Hexagonal Ag3Ni3Sn2 from first principles

Ag3Ni3Sn2 was derived from Ag3Cu3Sn2 (P-6m2; itself made from Cu3Sn by substitution) by replacing Cu by Ni.

How was it computed?
Structure relaxed by r2SCAN in the program VASP. Relaxed separately: PBEsol (VASP) and the machine-learned potential MACE-MPA-0.

Computing times, on virtual CPUs of a shared Intel Xeon server
Method | k-points | One run
r2SCAN (VASP) | 8×8×9 | 2.3 min on 4 CPUs
PBEsol (VASP) | 8×8×9 | 2.1 min on 1 CPU
r2SCAN+rVV10 (VASP) | 8×8×9 | 7.4 min on 2 CPUs
MACE-MPA-0 | n/a | under 1 s on 1 CPU
One run is the wall time to compute the 8-atom cell from scratch, at fixed geometry with those k-points, plus any analysis of its bands, orbitals and charges, which differs between methods.

The properties listed below are for a state with no moment on Ni. The density of states is a broadened average over interpolated bands, and can be 20% or more from the value at the Fermi level itself.

Where are the atoms?
The crystal is hexagonal (P-6m2). Its primitive cell in extended XYZ format, in Å:
8
Lattice="4.948 2.8567 0 -4.948 2.8567 0 0 0 4.4395" pbc="T T T"
Ni 3.413 2.857 2.22
Ni 0.767 4.384 2.22
Ni 0.767 1.329 2.22
Ag 2.438 4.222 0
Ag 2.438 1.491 0
Ag 0.072 2.857 0
Sn 0 0 0
Sn -1.649 2.857 2.22

What does the calculation predict?
Property | r2SCAN | PBEsol | MACE-MPA-0
Formation energy (eV/atom) | 0.123 | 0.024 | 0.058
Volume per atom (Å³) | 15.69 | 15.29 | 16.13
Bulk modulus (GPa) | n/a | n/a | 100
Density of states at E_F (states/eV per atom) | 0.58 | 0.60 | n/a

It has no band gap in r2SCAN, and the states at the Fermi level are mainly Ni d.

What is known of its stability?
At 0 K, MACE-MPA-0 finds no imaginary vibration in a supercell of 64 atoms. In r2SCAN it is unstable against its elements.